Relaxed structures: HfZrTi2O8

In HfZrTi2O8, every Zr atom was replaced by Mo, Ru or Sn. Each began in the structure of HfZrTi2O8, and the atoms and the lattice relaxed within its symmetry.

HfRuTi2O8 (P2), held on the lattice of HfZrTi2O8, spin-polarized, relaxed in PBE:
{"group": "P2", "cell": {"a": 5.511, "b": 5.525, "c": 5.821, "beta": 117.91}, "sites": [["Hf", "1b", 0, 0.2522, 0.5], ["O", "2e", 0.2052, 0.9903, 0.3953], ["O", "2e", 0.2126, 0.2546, 0.9179], ["O", "2e", 0.2973, 0.7485, 0.0901], ["O", "2e", 0.309, 0.5088, 0.6034], ["Ru", "1a", 0, 0.9942, 0], ["Ti", "1c", 0.5, 0.5026, 0], ["Ti", "1d", 0.5, 0.7465, 0.5]]}
